Relaxed structures: AlB5N6

In AlB5N6, one N atom in 24 (site 2 of 4) was replaced by C or O. All runs used one cell of 48 atoms, in which the atoms and the lattice relaxed.

C substituting for N (site 2 of 4) in AlB5N6 (R3), 1 in 24, spin-polarized, relaxed in PBEsol (VASP):
48
Lattice="-4.5934 2.6645 -4.346 4.5772 2.668 -4.3267 -0.0111 -5.3247 -4.3316" pbc="T T T"
Al -0.027 0.018 -12.932
N -0.029 -0.008 -10.373
N -2.316 -1.329 -10.269
N 2.271 -1.323 -10.26
N -0.022 2.688 -10.289
B -0.014 -0.031 -8.704
B -0.002 2.704 -8.68
Al -0.016 -2.67 -8.594
B -2.317 -1.338 -8.649
B 2.271 -1.328 -8.636
Al -2.282 1.336 -8.595
Al 2.271 1.343 -8.574
N -1.751 -2.671 -8.091
N 2.833 -2.667 -8.085
N 0.84 -1.171 -8.09
N -3.751 -1.14 -8.101
N -1.444 -0.188 -8.088
N 3.145 -0.163 -8.084
C 0.448 1.323 -8.08
N -1.455 2.868 -8.095
N 0.865 3.855 -8.102
B -1.606 -2.667 -6.518
B 2.984 -2.666 -6.518
B -3.816 -1.27 -6.534
B 0.78 -1.277 -6.52
B -1.503 -0.049 -6.519
B 3.081 -0.044 -6.517
B 0.723 1.323 -6.499
B -1.507 2.726 -6.529
B 0.785 3.952 -6.535
N -2.318 -1.33 -6.065
N 2.287 -1.328 -6.061
N -0.009 2.677 -6.072
N -0.014 -2.661 -6.012
N -2.297 1.336 -6.025
N 2.291 1.339 -5.993
N -0.009 -0.009 -5.919
B -0.007 -2.655 -4.337
B -0.003 -0.007 -4.306
B -2.298 1.338 -4.341
B 2.285 1.344 -4.333
N 0.561 -1.34 -3.762
N -1.446 0.187 -3.756
N 0.868 1.156 -3.755
B 0.7 -1.331 -2.196
B -1.504 0.063 -2.188
B 0.795 1.281 -2.187
N -0.002 0.004 -1.737

O substituting for N (site 2 of 4) in AlB5N6 (R3), 1 in 24, relaxed in PBEsol (VASP):
48
Lattice="-4.6354 2.6498 -4.406 4.5567 2.6508 -4.3219 -0.0403 -5.2763 -4.3491" pbc="T T T"
Al -0.107 0.009 -12.995
N -0.11 -0.021 -10.462
N -0.108 2.692 -10.376
N -2.384 -1.311 -10.338
N 2.205 -1.299 -10.3
B -0.143 -0.026 -8.82
B -0.137 2.689 -8.793
B -2.381 -1.313 -8.708
B 2.22 -1.289 -8.669
Al -2.378 1.336 -8.68
Al -0.069 -2.62 -8.637
O 0.329 1.324 -8.488
Al 2.102 1.345 -8.528
N -3.816 -1.126 -8.168
N -1.505 -0.162 -8.154
N 0.809 3.753 -8.166
N -1.814 -2.644 -8.14
N 2.787 -2.623 -8.093
N 0.779 -1.079 -8.143
N 3.089 -0.128 -8.109
N -1.51 2.833 -8.14
B -1.656 -2.625 -6.552
B -3.855 -1.246 -6.605
B -1.543 -0.031 -6.557
B -1.538 2.681 -6.568
B 0.744 3.893 -6.584
B 2.94 -2.638 -6.538
B 0.734 -1.233 -6.548
B 3.043 -0.023 -6.537
B 0.797 1.318 -6.328
N -2.36 -1.299 -6.084
N 2.245 -1.302 -6.085
N -2.331 1.327 -6.073
N -0.025 2.629 -6.116
N -0.05 -2.62 -6.041
N -0.026 0.018 -5.944
N 2.301 1.336 -5.934
B -0.047 -2.62 -4.354
B -2.32 1.312 -4.379
B -0.04 -0.003 -4.31
B 2.286 1.332 -4.287
N 0.535 -1.322 -3.768
N -1.473 0.169 -3.769
N 0.848 1.165 -3.748
B 0.685 -1.308 -2.208
B -1.508 0.064 -2.189
B 0.786 1.283 -2.182
N -0.007 0.013 -1.732
